Relaxed structures: LaIrCoP2

The amount of As in LaIrCoP2 was varied, by putting it in place of one P atom in cells of 25 and 10 atoms. In each cell the atoms and the lattice relaxed.

LaIrCoP2 (I-4m2), relaxed in HSE06:
{"group": "I-4m2", "cell": {"a": 3.787, "c": 11.664}, "sites": [["Co", "2d", 0, 0.5, 0.75], ["Ir", "2c", 0, 0.5, 0.25], ["La", "2a", 0, 0, 0], ["P", "4e", 0, 0, 0.3597]]}

LaIrCoP2 (I-4m2), relaxed in HSE03+SOC:
{"group": "I-4m2", "cell": {"a": 3.791, "c": 11.656}, "sites": [["Co", "2d", 0, 0.5, 0.75], ["Ir", "2c", 0, 0.5, 0.25], ["La", "2a", 0, 0, 0], ["P", "4e", 0, 0, 0.3599]]}

As substituting for P in LaIrCoP2 (I-4m2), 10% As, relaxed in r2SCAN:
25
Lattice="5.7171 1.9039 -5.9236 1.9058 -5.7121 -5.9236 -5.7171 -1.9039 -5.9236" pbc="T T T"
Co -0.006 -5.71 -14.801
Ir 1.901 -3.814 -14.8
La 0 -3.808 -11.858
La 3.786 -3.831 -11.829
La 0.02 -0.028 -11.827
P -1.921 -5.717 -10.17
P -1.92 -1.896 -10.172
P 1.921 -1.899 -10.17
P 5.717 -1.904 -10.162
Ir 0.002 -5.725 -8.94
Co -1.93 -3.811 -8.943
Co 1.93 -3.805 -8.943
Ir -0.002 -1.891 -8.94
Ir 3.817 -1.898 -8.876
Co 1.906 0 -8.886
P -3.804 -3.812 -7.606
P 3.804 -3.804 -7.606
P -0.003 -0.016 -7.616
P 3.814 0.016 -7.616
As 0 -3.808 -7.455
La -1.926 -1.876 -5.903
La 1.932 -1.881 -5.905
P 0.014 -0.008 -4.248
Co 0.006 -1.906 -2.954
Ir 1.906 0 -2.951

As substituting for P in LaIrCoP2 (I-4m2), 10% As, relaxed in PBEsol:
25
Lattice="5.694 1.8973 -5.7755 1.8974 -5.6904 -5.7755 -5.694 -1.8973 -5.7755" pbc="T T T"
Co -0.007 -5.69 -14.439
Ir 1.889 -3.803 -14.432
La 0 -3.794 -11.561
La 3.768 -3.819 -11.535
La 0.022 -0.032 -11.534
P -1.915 -5.697 -9.95
P -1.913 -1.894 -9.951
P 1.914 -1.891 -9.95
P 5.694 -1.896 -9.956
Ir 0.001 -5.701 -8.716
Co -1.922 -3.799 -8.712
Co 1.921 -3.788 -8.712
Ir -0.002 -1.887 -8.716
Ir 3.804 -1.887 -8.657
Co 1.898 0 -8.658
P -3.79 -3.802 -7.38
P 3.789 -3.785 -7.38
P -0.007 -0.019 -7.389
P 3.803 0.019 -7.389
As 0 -3.794 -7.221
La -1.92 -1.865 -5.758
La 1.926 -1.871 -5.76
P 0.015 -0.003 -4.176
Co 0.007 -1.898 -2.888
Ir 1.898 0 -2.871

As substituting for P in LaIrCoP2 (I-4m2), 10% As, relaxed in HSE06:
25
Lattice="5.7016 1.8985 -5.8471 1.9 -5.6938 -5.8471 -5.7016 -1.8985 -5.8471" pbc="T T T"
Co -0.007 -5.693 -14.618
Ir 1.895 -3.802 -14.61
La 0 -3.796 -11.705
La 3.78 -3.82 -11.68
La 0.023 -0.022 -11.677
P -1.915 -5.701 -10.048
P -1.912 -1.894 -10.049
P 1.915 -1.891 -10.048
P 5.701 -1.898 -10.043
Ir 0.001 -5.71 -8.819
Co -1.926 -3.8 -8.821
Co 1.926 -3.792 -8.821
Ir -0.001 -1.882 -8.819
Ir 3.806 -1.891 -8.763
Co 1.9 0 -8.767
P -3.798 -3.801 -7.497
P 3.797 -3.791 -7.497
P -0.006 -0.014 -7.504
P 3.807 0.014 -7.504
As 0 -3.796 -7.347
La -1.923 -1.876 -5.83
La 1.921 -1.873 -5.833
P 0.011 -0.004 -4.202
Co 0.006 -1.899 -2.924
Ir 1.9 0 -2.915

As substituting for P in LaIrCoP2 (I-4m2), 25% As, relaxed in r2SCAN:
10
Lattice="3.8328 3.8257 0 3.8333 -3.8262 0 1.9164 1.9129 -5.9458" pbc="T T T"
La 1.916 1.913 -5.907
La 5.75 1.913 -5.908
P 3.833 3.826 -4.264
P 3.833 0 -4.245
Ir 5.754 -0.014 -3.013
Co 3.816 1.915 -3.023
Co 7.683 1.911 -3.023
Ir 5.745 3.839 -3.013
P 1.916 1.913 -1.729
As 5.75 1.913 -1.548

As substituting for P in LaIrCoP2 (I-4m2), 25% As, relaxed in PBEsol:
10
Lattice="3.8163 3.8117 0 3.8165 -3.8119 0 1.9081 1.9058 -5.8007" pbc="T T T"
La 1.908 1.906 -5.766
La 5.725 1.906 -5.767
P 3.816 0 -4.177
P 3.816 3.812 -4.197
Ir 5.729 -0.014 -2.939
Co 3.8 1.907 -2.948
Co 7.649 1.904 -2.948
Ir 5.72 3.826 -2.939
P 1.908 1.906 -1.647
As 5.725 1.906 -1.475

As substituting for P in LaIrCoP2 (I-4m2), 25% As, relaxed in HSE06:
10
Lattice="3.8224 3.8157 0 3.8241 -3.8173 0 1.9112 1.9078 -5.8675" pbc="T T T"
La 1.911 1.908 -5.843
La 5.734 1.907 -5.83
P 3.823 -0.001 -4.202
P 3.822 3.816 -4.214
Ir 5.737 -0.019 -2.972
Co 3.805 1.911 -2.981
Co 7.664 1.903 -2.981
Ir 5.732 3.833 -2.972
P 1.911 1.908 -1.694
As 5.734 1.907 -1.516

As substituting for P in LaIrCoP2 (I-4m2), 25% As, relaxed in HSE03+SOC:
10
Lattice="3.8267 3.822 0 3.8277 -3.823 0 1.9134 1.911 -5.8616" pbc="T T T"
La 1.913 1.911 -5.833
La 5.741 1.91 -5.825
P 3.827 -0.001 -4.2
P 3.827 3.822 -4.214
Ir 5.743 -0.018 -2.969
Co 3.808 1.914 -2.979
Co 7.673 1.907 -2.979
Ir 5.738 3.839 -2.969
P 1.913 1.911 -1.689
As 5.741 1.91 -1.513
